Computed properties of LaCoPb (P4/nmm)

This crystal was modelled from LaCoSi (P4/nmm) by replacing Si by Pb.

We optimised the atoms and lattice with plane-wave PBEsol in VASP, keeping the symmetry. For comparison we relaxed it with the machine-learned potential MACE-MPA-0.

Computing times, on virtual CPUs of a shared AMD EPYC server
Method | k-points | One run
PBEsol (VASP) | 9×9×5 | not given
TM (VASP) | 9×9×5 | not given
r2SCAN (our DFT code) | 9×9×5 | 68 s on 1 CPU
MACE-MPA-0 | n/a | under 1 s on 1 CPU
PBEsol+DMFT (w2dynamics) | 8×8×6 | not given
One run is the wall time to compute the 6-atom cell from scratch, at fixed geometry with those k-points, plus any analysis of its bands, orbitals and charges, which differs between methods. DMFT's k-points and times are for primitive cells, which can have fewer atoms, and one run covers its bands and all the iterations of its loop.

The anisotropy is the energy with the spins across an axis, as a mean over such directions, less that with them along it. Here that axis is the crystal's main axis of symmetry. It is the spin-orbit part alone, with no dipolar or shape energy, for a perfectly ordered crystal at 0 K, from the magnetic force theorem on a finer k-mesh than the one listed (in the first method, 14×14×9). In tests on 17 metals, PBEsol gave the measured sign for 16, but came within a factor of two for only 10. Bulk LaCoPb was computed with parallel spins. At its relaxed geometry under PBEsol, the lower of two antiparallel starts ends within 15 meV per magnetic atom, so the true order is left open.

Formation energy (eV/atom): PBEsol gives −0.253, MACE-MPA-0 gives −0.247
Spin moment per atom (μB): PBEsol gives 0.29
Volume per atom (Å³): PBEsol gives 24.03, MACE-MPA-0 gives 25.47
Magnetocrystalline anisotropy (positive for an easy axis), in meV/atom: PBEsol gives −0.160

It has no band gap in PBEsol. In our DFT code, PBEsol gives a magnetocrystalline anisotropy (positive for an easy axis) of −0.275 meV/atom. r2SCAN in our DFT code disagrees on the spin moment per atom, giving 0.61 μB. TM in the program VASP disagrees on the spin moment per atom, giving 0.47 μB. The hybrid HSE06 in our DFT code has no result, as it relaxes the parent to another structure. Dynamical mean-field theory (PBEsol+DMFT in w2dynamics; U = 7.3 eV and J = 0.88 eV on Co d; no 4f states) describes the paramagnet at 600 K. Such results depend on U and J. The paramagnet is a metal whose quasiparticles are damped, so its mass enhancement is rough. It has a mass enhancement of 3.0 and unscreened d moments of up to 0.9 μB.

At 0 K, PBEsol finds no imaginary vibration at the zone centre, though LDA in our DFT code finds almost no stiffness against one strain.

The crystal is tetragonal (P4/nmm). Its primitive cell in POSCAR format:
LaCoPb
1.0
4.5582 0 0
0 4.5582 0
0 0 6.9382
Pb Co La
2 2 2
Direct
0.5 0 0.7931
0 0.5 0.2069
0 0 0
0.5 0.5 0
0.5 0 0.2862
0 0.5 0.7138